Relaxed structures: Sc4InN5

Films of Sc4InN5 with (100) faces were cut to different thicknesses. Each has the bulk's composition, and bare surfaces. Indices refer to the conventional cell of the ordered crystal (C2/m). On the cubic axes of the simpler crystal in which Sc and In aren't told apart, (100) is of the type {211}. The in-plane lattice was held at the bulk's, and all atoms relaxed.

The (100) surface of Sc4InN5 (C2/m), 4.6 Å film, relaxed in PBEsol (VASP):
10
Lattice="7.8006 0 0 0 3.1975 0 0 0 16.767" pbc="T T F"
N 3.961 0 6.823
Sc 7.798 0 6.765
N 1.011 1.599 7.299
Sc 4.987 1.599 7.442
In 2.582 0 8.383
N 6.482 0 8.383
Sc 0.177 1.599 9.325
N 4.153 1.599 9.468
N 1.202 0 9.944
Sc 5.167 0 10.002

The (100) surface of Sc4InN5 (C2/m), 9.2 Å film, relaxed in PBEsol (VASP):
20
Lattice="7.8006 0 0 0 3.1975 0 0 0 21.3669" pbc="T T F"
N 4.103 0 6.727
Sc 0.012 0 6.771
N 1.049 1.599 7.378
Sc 4.994 1.599 7.533
In 2.6 0 8.21
N 6.576 0 8.354
Sc 7.733 1.599 9.347
N 3.931 1.599 9.405
N 1.252 0 10.233
Sc 5.155 0 10.297
Sc 2.591 1.599 11.07
N 6.494 1.599 11.134
Sc 0.013 0 12.019
N 3.815 0 11.962
N 1.169 1.599 13.013
In 5.146 1.599 13.157
Sc 2.752 0 13.833
N 6.697 0 13.989
N 3.643 1.599 14.64
Sc 7.734 1.599 14.595

The (100) surface of Sc4InN5 (C2/m), 13.8 Å film, relaxed in PBEsol (VASP):
30
Lattice="7.8006 0 0 0 3.1975 0 0 0 25.9668" pbc="T T F"
N 4.07 0 6.747
Sc 7.795 0 6.772
N 1.031 1.599 7.369
Sc 4.973 1.599 7.537
In 2.571 0 8.226
N 6.557 0 8.354
N 3.935 1.599 9.429
Sc 7.736 1.599 9.356
N 1.252 0 10.226
Sc 5.141 0 10.256
Sc 2.552 1.599 11.103
N 6.51 1.599 11.104
N 3.802 0 12.034
Sc 7.777 0 12.084
N 1.264 1.599 12.983
In 5.164 1.599 12.983
Sc 2.551 0 13.883
N 6.526 0 13.932
N 3.818 1.599 14.863
Sc 7.775 1.599 14.864
N 1.275 0 15.741
Sc 5.186 0 15.711
N 6.393 1.599 16.538
Sc 2.592 1.599 16.611
N 3.771 0 17.613
In 7.757 0 17.74
Sc 5.355 1.599 18.43
N 1.496 1.599 18.598
Sc 2.533 0 19.194
N 6.258 0 19.219

The (100) surface of Sc4InN5 (C2/m), 18.4 Å film, relaxed in PBEsol (VASP):
40
Lattice="7.8006 0 0 0 3.1975 0 0 0 30.5667" pbc="T T F"
N 4.077 0 6.746
Sc 0 0 6.771
N 1.036 1.599 7.368
Sc 4.979 1.599 7.537
In 2.578 0 8.224
N 6.563 0 8.351
N 3.936 1.599 9.427
Sc 7.739 1.599 9.353
N 1.254 0 10.226
Sc 5.143 0 10.257
Sc 2.558 1.599 11.107
N 6.512 1.599 11.105
N 3.808 0 12.031
Sc 7.783 0 12.07
N 1.259 1.599 12.978
In 5.16 1.599 12.992
Sc 2.556 0 13.898
N 6.533 0 13.944
Sc 7.767 1.599 14.817
N 3.815 1.599 14.87
N 1.294 0 15.697
Sc 5.142 0 15.749
N 6.377 1.599 16.622
Sc 2.553 1.599 16.668
N 3.85 0 17.589
In 7.749 0 17.575
N 1.301 1.599 18.536
Sc 5.126 1.599 18.497
Sc 2.551 0 19.46
N 6.398 0 19.462
N 3.855 1.599 20.34
Sc 7.767 1.599 20.309
N 1.173 0 21.14
Sc 5.171 0 21.214
N 6.347 1.599 22.215
In 2.531 1.599 22.342
Sc 0.13 0 23.03
N 4.073 0 23.198
N 1.032 1.599 23.821
Sc 5.109 1.599 23.796
